Relaxed structures: HfZrW3Ti3Si8

Biaxial strain was applied to HfZrW3Ti3Si8 in the (001) plane. Positive strain is tensile. Indices refer to the conventional cell of the ordered crystal (Pmm2). The atoms and the rest of the lattice relaxed, so that the only stress is the imposed one.

HfZrW3Ti3Si8 (Pmm2), -1.2% biaxial strain in the (001) plane, relaxed in PBE (VASP):
{"group": "Pmm2", "cell": {"a": 3.099, "b": 7.978, "c": 10.084}, "sites": [["Hf", "1b", 0, 0.5, 0.4843], ["Si", "2g", 0, 0.2545, 0.816], ["Si", "2g", 0, 0.2575, 0.2954], ["Si", "2h", 0.5, 0.2444, 0.0566], ["Si", "2h", 0.5, 0.2511, 0.5877], ["Ti", "1b", 0, 0.5, 0.9885], ["Ti", "1c", 0.5, 0, 0.2243], ["Ti", "1c", 0.5, 0, 0.7545], ["W", "1a", 0, 0, 0.9842], ["W", "1d", 0.5, 0.5, 0.2219], ["W", "1d", 0.5, 0.5, 0.7516], ["Zr", "1a", 0, 0, 0.4852]]}

HfZrW3Ti3Si8 (Pmm2), +1.2% biaxial strain in the (001) plane, relaxed in PBE (VASP):
{"group": "Pmm2", "cell": {"a": 3.174, "b": 8.172, "c": 9.796}, "sites": [["Hf", "1b", 0, 0.5, 0.4878], ["Si", "2g", 0, 0.2542, 0.812], ["Si", "2g", 0, 0.2573, 0.2962], ["Si", "2h", 0.5, 0.2453, 0.0558], ["Si", "2h", 0.5, 0.2505, 0.5838], ["Ti", "1b", 0, 0.5, 0.988], ["Ti", "1c", 0.5, 0, 0.2268], ["Ti", "1c", 0.5, 0, 0.7565], ["W", "1a", 0, 0, 0.9861], ["W", "1d", 0.5, 0.5, 0.2258], ["W", "1d", 0.5, 0.5, 0.7506], ["Zr", "1a", 0, 0, 0.4887]]}

HfZrW3Ti3Si8 (Pmm2), +2.4% biaxial strain in the (001) plane, relaxed in PBE (VASP):
{"group": "Pmm2", "cell": {"a": 3.212, "b": 8.269, "c": 9.651}, "sites": [["Hf", "1b", 0, 0.5, 0.4896], ["Si", "2g", 0, 0.2537, 0.8099], ["Si", "2g", 0, 0.2575, 0.2965], ["Si", "2h", 0.5, 0.2457, 0.055], ["Si", "2h", 0.5, 0.2502, 0.582], ["Ti", "1b", 0, 0.5, 0.9878], ["Ti", "1c", 0.5, 0, 0.2282], ["Ti", "1c", 0.5, 0, 0.7577], ["W", "1a", 0, 0, 0.9876], ["W", "1d", 0.5, 0.5, 0.2272], ["W", "1d", 0.5, 0.5, 0.7502], ["Zr", "1a", 0, 0, 0.4909]]}

HfZrW3Ti3Si8 (Pmm2), +2.4% biaxial strain in the (001) plane, other dimensions held, relaxed in PBE (VASP):
{"group": "Pmm2", "cell": {"a": 3.212, "b": 8.269, "c": 9.933}, "sites": [["Hf", "1b", 0, 0.5, 0.4872], ["Si", "2g", 0, 0.2552, 0.8127], ["Si", "2g", 0, 0.2589, 0.2958], ["Si", "2h", 0.5, 0.2444, 0.0564], ["Si", "2h", 0.5, 0.2507, 0.5855], ["Ti", "1b", 0, 0.5, 0.9874], ["Ti", "1c", 0.5, 0, 0.2255], ["Ti", "1c", 0.5, 0, 0.7572], ["W", "1a", 0, 0, 0.9849], ["W", "1d", 0.5, 0.5, 0.2248], ["W", "1d", 0.5, 0.5, 0.7502], ["Zr", "1a", 0, 0, 0.488]]}
